Relaxed structures: ZrB2

Biaxial strain was applied to ZrB2 in the (10-10) plane. Positive strain is tensile. The atoms and the rest of the lattice relaxed, so that the only stress is the imposed one.

ZrB2 (P6/mmm), -1% biaxial strain in the (10-10) plane, relaxed in PBEsol (our DFT code):
{"group": "Cmmm", "cell": {"a": 3.124, "b": 5.483, "c": 3.471}, "sites": [["B", "4j", 0, 0.3332, 0.5], ["Zr", "2a", 0, 0, 0]]}

ZrB2 (P6/mmm), -1% biaxial strain in the (10-10) plane, relaxed in optB86b-vdW (VASP):
{"group": "Cmmm", "cell": {"a": 3.135, "b": 5.503, "c": 3.501}, "sites": [["B", "4j", 0, 0.3331, 0.5], ["Zr", "2a", 0, 0, 0]]}

ZrB2 (P6/mmm), -0.5% biaxial strain in the (10-10) plane, relaxed in PBEsol (our DFT code):
{"group": "Cmmm", "cell": {"a": 3.139, "b": 5.474, "c": 3.488}, "sites": [["B", "4j", 0, 0.3333, 0.5], ["Zr", "2a", 0, 0, 0]]}

ZrB2 (P6/mmm), -0.5% biaxial strain in the (10-10) plane, relaxed in optB86b-vdW (VASP):
{"group": "Cmmm", "cell": {"a": 3.151, "b": 5.493, "c": 3.519}, "sites": [["B", "4j", 0, 0.3332, 0.5], ["Zr", "2a", 0, 0, 0]]}

ZrB2 (P6/mmm), +0.5% biaxial strain in the (10-10) plane, relaxed in PBEsol (our DFT code):
{"group": "Cmmm", "cell": {"a": 3.171, "b": 5.456, "c": 3.524}, "sites": [["B", "4j", 0, 0.3334, 0.5], ["Zr", "2a", 0, 0, 0]]}

ZrB2 (P6/mmm), +0.5% biaxial strain in the (10-10) plane, relaxed in optB86b-vdW (VASP):
{"group": "Cmmm", "cell": {"a": 3.182, "b": 5.475, "c": 3.554}, "sites": [["B", "4j", 0, 0.3334, 0.5], ["Zr", "2a", 0, 0, 0]]}

ZrB2 (P6/mmm), +1% biaxial strain in the (10-10) plane, relaxed in PBEsol (our DFT code):
{"group": "Cmmm", "cell": {"a": 3.187, "b": 5.448, "c": 3.541}, "sites": [["B", "4j", 0, 0.3335, 0.5], ["Zr", "2a", 0, 0, 0]]}

ZrB2 (P6/mmm), +1% biaxial strain in the (10-10) plane, relaxed in optB86b-vdW (VASP):
{"group": "Cmmm", "cell": {"a": 3.198, "b": 5.467, "c": 3.572}, "sites": [["B", "4j", 0, 0.3335, 0.5], ["Zr", "2a", 0, 0, 0]]}

ZrB2 (P6/mmm), +1% biaxial strain in the (10-10) plane, other dimensions held, relaxed in PBEsol (our DFT code):
{"group": "Cmmm", "cell": {"a": 3.187, "b": 5.465, "c": 3.541}, "sites": [["B", "4j", 0, 0.3334, 0.5], ["Zr", "2a", 0, 0, 0]]}

ZrB2 (P6/mmm), +1% biaxial strain in the (10-10) plane, other dimensions held, relaxed in optB86b-vdW (VASP):
{"group": "Cmmm", "cell": {"a": 3.198, "b": 5.484, "c": 3.572}, "sites": [["B", "4j", 0, 0.3335, 0.5], ["Zr", "2a", 0, 0, 0]]}
